Relaxed structures: Hf2Fe2IrRhAl2

In Hf2Fe2IrRhAl2, a fraction x of the Al atoms was replaced by In. Every composition used one cell of 16 atoms with 4 of these sites, and the atoms and the lattice relaxed.

Hf2Fe2IrRhAl2 (P-4m2), relaxed in r2SCAN (our DFT code):
{"group": "P-4m2", "cell": {"a": 4.337, "c": 6.135}, "sites": [["Al", "2g", 0, 0.5, 0.251], ["Fe", "1a", 0, 0, 0], ["Fe", "1c", 0.5, 0.5, 0.5], ["Hf", "2g", 0, 0.5, 0.7523], ["Ir", "1d", 0, 0, 0.5], ["Rh", "1b", 0.5, 0.5, 0]]}

Hf2Fe2IrRhAl2 (P-4m2), relaxed in PBEsol (our DFT code):
{"group": "P-4m2", "cell": {"a": 4.317, "c": 6.107}, "sites": [["Al", "2g", 0, 0.5, 0.2508], ["Fe", "1a", 0, 0, 0], ["Fe", "1c", 0.5, 0.5, 0.5], ["Hf", "2g", 0, 0.5, 0.7524], ["Ir", "1d", 0, 0, 0.5], ["Rh", "1b", 0.5, 0.5, 0]]}

Hf2Fe2IrRhAl2 (P-4m2), relaxed in N12 (VASP):
{"group": "P-4m2", "cell": {"a": 4.308, "c": 6.095}, "sites": [["Al", "2g", 0, 0.5, 0.2524], ["Fe", "1a", 0, 0, 0], ["Fe", "1c", 0.5, 0.5, 0.5], ["Hf", "2g", 0, 0.5, 0.7529], ["Ir", "1d", 0, 0, 0.5], ["Rh", "1b", 0.5, 0.5, 0]]}

Hf2Fe2IrRhAl2 (P-4m2), relaxed in HSE06 (our DFT code):
{"group": "P-4m2", "cell": {"a": 4.338, "c": 6.135}, "sites": [["Al", "2g", 0, 0.5, 0.251], ["Fe", "1a", 0, 0, 0], ["Fe", "1c", 0.5, 0.5, 0.5], ["Hf", "2g", 0, 0.5, 0.7524], ["Ir", "1d", 0, 0, 0.5], ["Rh", "1b", 0.5, 0.5, 0]]}

Hf2Fe2IrRhAl2 (P-4m2), relaxed in HSE12 (our DFT code):
{"group": "P-4m2", "cell": {"a": 4.337, "c": 6.133}, "sites": [["Al", "2g", 0, 0.5, 0.251], ["Fe", "1a", 0, 0, 0], ["Fe", "1c", 0.5, 0.5, 0.5], ["Hf", "2g", 0, 0.5, 0.7524], ["Ir", "1d", 0, 0, 0.5], ["Rh", "1b", 0.5, 0.5, 0]]}

Hf4Fe4Ir2Rh2Al3In (Fmm2), relaxed in PBEsol (our DFT code):
{"group": "Fmm2", "cell": {"a": 8.692, "b": 8.713, "c": 12.309}, "sites": [["Al", "4a", 0, 0, 0.8751], ["Al", "8b", 0.25, 0.25, 0.1249], ["Fe", "8c", 0, 0.2438, 0.7481], ["Fe", "8d", 0.244, 0, 0.002], ["Hf", "4a", 0, 0, 0.1285], ["Hf", "4a", 0, 0, 0.6233], ["Hf", "8b", 0.25, 0.25, 0.3742], ["In", "4a", 0, 0, 0.3742], ["Ir", "8c", 0, 0.2431, 0.0026], ["Rh", "8d", 0.2432, 0, 0.7476]]}

Hf4Fe4Ir2Rh2Al3In (Fmm2), relaxed in N12 (VASP):
{"group": "Fmm2", "cell": {"a": 8.672, "b": 8.705, "c": 12.291}, "sites": [["Al", "4a", 0, 0, 0.8761], ["Al", "8b", 0.25, 0.25, 0.124], ["Fe", "8c", 0, 0.2443, 0.7481], ["Fe", "8d", 0.2448, 0, 0.002], ["Hf", "4a", 0, 0, 0.1277], ["Hf", "4a", 0, 0, 0.6246], ["Hf", "8b", 0.25, 0.25, 0.3738], ["In", "4a", 0, 0, 0.3747], ["Ir", "8c", 0, 0.2436, 0.0026], ["Rh", "8d", 0.2445, 0, 0.748]]}

Hf4Fe4Ir2Rh2Al3In (Fmm2), relaxed in HSE06 (our DFT code):
{"group": "Fmm2", "cell": {"a": 8.739, "b": 8.757, "c": 12.37}, "sites": [["Al", "4a", 0, 0, 0.8753], ["Al", "8b", 0.25, 0.25, 0.1248], ["Fe", "8c", 0, 0.2444, 0.7481], ["Fe", "8d", 0.2447, 0, 0.0021], ["Hf", "4a", 0, 0, 0.1277], ["Hf", "4a", 0, 0, 0.6241], ["Hf", "8b", 0.25, 0.25, 0.3742], ["In", "4a", 0, 0, 0.3742], ["Ir", "8c", 0, 0.2437, 0.0025], ["Rh", "8d", 0.2437, 0, 0.7477]]}

Hf4Fe4Ir2Rh2Al3In (Fmm2), relaxed in HSE12 (our DFT code):
{"group": "Fmm2", "cell": {"a": 8.736, "b": 8.754, "c": 12.366}, "sites": [["Al", "4a", 0, 0, 0.8753], ["Al", "8b", 0.25, 0.25, 0.1248], ["Fe", "8c", 0, 0.2445, 0.7481], ["Fe", "8d", 0.2448, 0, 0.0021], ["Hf", "4a", 0, 0, 0.1276], ["Hf", "4a", 0, 0, 0.6242], ["Hf", "8b", 0.25, 0.25, 0.3742], ["In", "4a", 0, 0, 0.3742], ["Ir", "8c", 0, 0.2438, 0.0025], ["Rh", "8d", 0.2438, 0, 0.7477]]}

Hf2Fe2IrRhAlIn (I212121), relaxed in PBEsol (our DFT code):
{"group": "I2_12_12_1", "cell": {"a": 6.204, "b": 6.206, "c": 12.382}, "sites": [["Al", "4c", 0, 0.25, 0.8748], ["Fe", "4a", 0.237, 0.5, 0.75], ["Fe", "4b", 0.25, 0.0125, 0], ["Hf", "4c", 0, 0.25, 0.1279], ["Hf", "4c", 0, 0.25, 0.6231], ["In", "4c", 0, 0.25, 0.3739], ["Ir", "4b", 0.25, 0.4854, 0], ["Rh", "4a", 0.2356, 0, 0.75]]}

Hf2Fe2IrRhAlIn (I212121), relaxed in N12 (VASP):
{"group": "I2_12_12_1", "cell": {"a": 6.198, "b": 6.198, "c": 12.375}, "sites": [["Al", "4c", 0, 0.25, 0.8758], ["Fe", "4a", 0.2378, 0.5, 0.75], ["Fe", "4b", 0.25, 0.0111, 0], ["Hf", "4c", 0, 0.25, 0.127], ["Hf", "4c", 0, 0.25, 0.6245], ["In", "4c", 0, 0.25, 0.3743], ["Ir", "4b", 0.25, 0.4861, 0], ["Rh", "4a", 0.238, 0, 0.75]]}

Hf2Fe2IrRhAlIn (I212121), relaxed in HSE06 (our DFT code):
{"group": "I2_12_12_1", "cell": {"a": 6.239, "b": 6.24, "c": 12.45}, "sites": [["Al", "4c", 0, 0.25, 0.875], ["Fe", "4a", 0.2381, 0.5, 0.75], ["Fe", "4b", 0.25, 0.0112, 0], ["Hf", "4c", 0, 0.25, 0.127], ["Hf", "4c", 0, 0.25, 0.6239], ["In", "4c", 0, 0.25, 0.3738], ["Ir", "4b", 0.25, 0.4865, 0], ["Rh", "4a", 0.2365, 0, 0.75]]}

Hf2Fe2IrRhAlIn (I212121), relaxed in HSE12 (our DFT code):
{"group": "I2_12_12_1", "cell": {"a": 6.237, "b": 6.238, "c": 12.448}, "sites": [["Al", "4c", 0, 0.25, 0.625], ["Fe", "4a", 0.2384, 0, 0.75], ["Fe", "4b", 0.25, 0.4891, 0.5], ["Hf", "4c", 0, 0.25, 0.373], ["Hf", "4c", 0, 0.25, 0.876], ["In", "4c", 0, 0.25, 0.1262], ["Ir", "4b", 0.25, 0.0133, 0.5], ["Rh", "4a", 0.2367, 0.5, 0.75]]}

Hf4Fe4Ir2Rh2AlIn3 (Fmm2), relaxed in PBEsol (our DFT code):
{"group": "Fmm2", "cell": {"a": 8.825, "b": 8.842, "c": 12.497}, "sites": [["Al", "4a", 0, 0, 0.6255], ["Fe", "8c", 0, 0.2428, 0.5025], ["Fe", "8d", 0.2425, 0, 0.7476], ["Hf", "4a", 0, 0, 0.3726], ["Hf", "4a", 0, 0, 0.8773], ["Hf", "8b", 0.25, 0.25, 0.1253], ["In", "4a", 0, 0, 0.1265], ["In", "8b", 0.25, 0.25, 0.3736], ["Ir", "8d", 0.2418, 0, 0.5032], ["Rh", "8c", 0, 0.2418, 0.7469]]}

Hf4Fe4Ir2Rh2AlIn3 (Fmm2), relaxed in N12 (VASP):
{"group": "Fmm2", "cell": {"a": 8.816, "b": 8.845, "c": 12.493}, "sites": [["Al", "4a", 0, 0, 0.6245], ["Fe", "8c", 0, 0.2436, 0.5024], ["Fe", "8d", 0.243, 0, 0.7477], ["Hf", "4a", 0, 0, 0.3738], ["Hf", "4a", 0, 0, 0.8758], ["Hf", "8b", 0.25, 0.25, 0.1253], ["In", "4a", 0, 0, 0.1263], ["In", "8b", 0.25, 0.25, 0.374], ["Ir", "8d", 0.2422, 0, 0.5033], ["Rh", "8c", 0, 0.243, 0.7472]]}

Hf4Fe4Ir2Rh2AlIn3 (Fmm2), relaxed in HSE06 (our DFT code):
{"group": "Fmm2", "cell": {"a": 8.88, "b": 8.897, "c": 12.567}, "sites": [["Al", "4a", 0, 0, 0.6253], ["Fe", "8c", 0, 0.2436, 0.5026], ["Fe", "8d", 0.2431, 0, 0.7475], ["Hf", "4a", 0, 0, 0.3736], ["Hf", "4a", 0, 0, 0.8765], ["Hf", "8b", 0.25, 0.25, 0.1252], ["In", "4a", 0, 0, 0.1265], ["In", "8b", 0.25, 0.25, 0.3737], ["Ir", "8d", 0.2424, 0, 0.5031], ["Rh", "8c", 0, 0.2423, 0.747]]}

Hf4Fe4Ir2Rh2AlIn3 (Fmm2), relaxed in HSE12 (our DFT code):
{"group": "Fmm2", "cell": {"a": 8.877, "b": 8.893, "c": 12.564}, "sites": [["Al", "4a", 0, 0, 0.6252], ["Fe", "8c", 0, 0.2437, 0.5026], ["Fe", "8d", 0.2433, 0, 0.7475], ["Hf", "4a", 0, 0, 0.3736], ["Hf", "4a", 0, 0, 0.8764], ["Hf", "8b", 0.25, 0.25, 0.1252], ["In", "4a", 0, 0, 0.1265], ["In", "8b", 0.25, 0.25, 0.3737], ["Ir", "8d", 0.2425, 0, 0.5031], ["Rh", "8c", 0, 0.2424, 0.747]]}

Hf2Fe2IrRhIn2 (P-4m2), relaxed in r2SCAN (our DFT code):
{"group": "P-4m2", "cell": {"a": 4.475, "c": 6.333}, "sites": [["Fe", "1a", 0, 0, 0], ["Fe", "1c", 0.5, 0.5, 0.5], ["Hf", "2g", 0, 0.5, 0.7493], ["In", "2g", 0, 0.5, 0.2465], ["Ir", "1d", 0, 0, 0.5], ["Rh", "1b", 0.5, 0.5, 0]]}

Hf2Fe2IrRhIn2 (P-4m2), relaxed in PBEsol (our DFT code):
{"group": "P-4m2", "cell": {"a": 4.448, "c": 6.298}, "sites": [["Fe", "1a", 0, 0, 0], ["Fe", "1c", 0.5, 0.5, 0.5], ["Hf", "2g", 0, 0.5, 0.7496], ["In", "2g", 0, 0.5, 0.2466], ["Ir", "1d", 0, 0, 0.5], ["Rh", "1b", 0.5, 0.5, 0]]}

Hf2Fe2IrRhIn2 (P-4m2), relaxed in N12 (VASP):
{"group": "P-4m2", "cell": {"a": 4.449, "c": 6.299}, "sites": [["Fe", "1a", 0, 0, 0], ["Fe", "1c", 0.5, 0.5, 0.5], ["Hf", "2g", 0, 0.5, 0.7493], ["In", "2g", 0, 0.5, 0.2469], ["Ir", "1d", 0, 0, 0.5], ["Rh", "1b", 0.5, 0.5, 0]]}

Hf2Fe2IrRhIn2 (P-4m2), relaxed in HSE06 (our DFT code):
{"group": "P-4m2", "cell": {"a": 4.478, "c": 6.334}, "sites": [["Fe", "1a", 0, 0, 0], ["Fe", "1c", 0.5, 0.5, 0.5], ["Hf", "2g", 0, 0.5, 0.7493], ["In", "2g", 0, 0.5, 0.2467], ["Ir", "1d", 0, 0, 0.5], ["Rh", "1b", 0.5, 0.5, 0]]}

Hf2Fe2IrRhIn2 (P-4m2), relaxed in HSE12 (our DFT code):
{"group": "P-4m2", "cell": {"a": 4.477, "c": 6.331}, "sites": [["Fe", "1a", 0, 0, 0], ["Fe", "1c", 0.5, 0.5, 0.5], ["Hf", "2g", 0, 0.5, 0.7495], ["In", "2g", 0, 0.5, 0.2468], ["Ir", "1d", 0, 0, 0.5], ["Rh", "1b", 0.5, 0.5, 0]]}
